Relaxed structures: UCuSb2

In UCuSb2, one Cu atom in 8 was replaced by Co or Pd. All runs used one cell of 32 atoms, in which the atoms and the lattice relaxed.

Co substituting for Cu in UCuSb2 (P4/nmm), 1 in 8, spin-polarized, relaxed in PBEsol (doubtful):
{"group": "I-4m2", "cell": {"a": 8.592, "c": 18.439}, "sites": [["Co", "2c", 0, 0.5, 0.25], ["Cu", "2d", 0, 0.5, 0.75], ["Cu", "4e", 0, 0, 0.2497], ["Cu", "8h", 0.2493, 0.2507, 0.75], ["Sb", "2a", 0, 0, 0], ["Sb", "2b", 0, 0, 0.5], ["Sb", "4f", 0, 0.5, 0.0006], ["Sb", "8g", 0.2496, 0.2496, 0], ["Sb", "8i", 0, 0.2495, 0.835], ["Sb", "8i", 0, 0.2505, 0.3321], ["U", "8i", 0, 0.2497, 0.6283], ["U", "8i", 0, 0.2546, 0.1307]]}

Pd substituting for Cu in UCuSb2 (P4/nmm), 1 in 8, spin-polarized, relaxed in PBEsol:
{"group": "I-4m2", "cell": {"a": 8.579, "c": 18.71}, "sites": [["Cu", "2d", 0, 0.5, 0.75], ["Cu", "4e", 0, 0, 0.2508], ["Cu", "8h", 0.2468, 0.2532, 0.25], ["Pd", "2c", 0, 0.5, 0.25], ["Sb", "2a", 0, 0, 0], ["Sb", "2b", 0, 0, 0.5], ["Sb", "4f", 0, 0.5, 0], ["Sb", "8g", 0.2497, 0.2497, 0], ["Sb", "8i", 0, 0.2463, 0.3369], ["Sb", "8i", 0, 0.2489, 0.833], ["U", "8i", 0, 0.2505, 0.1272], ["U", "8i", 0, 0.2515, 0.6274]]}
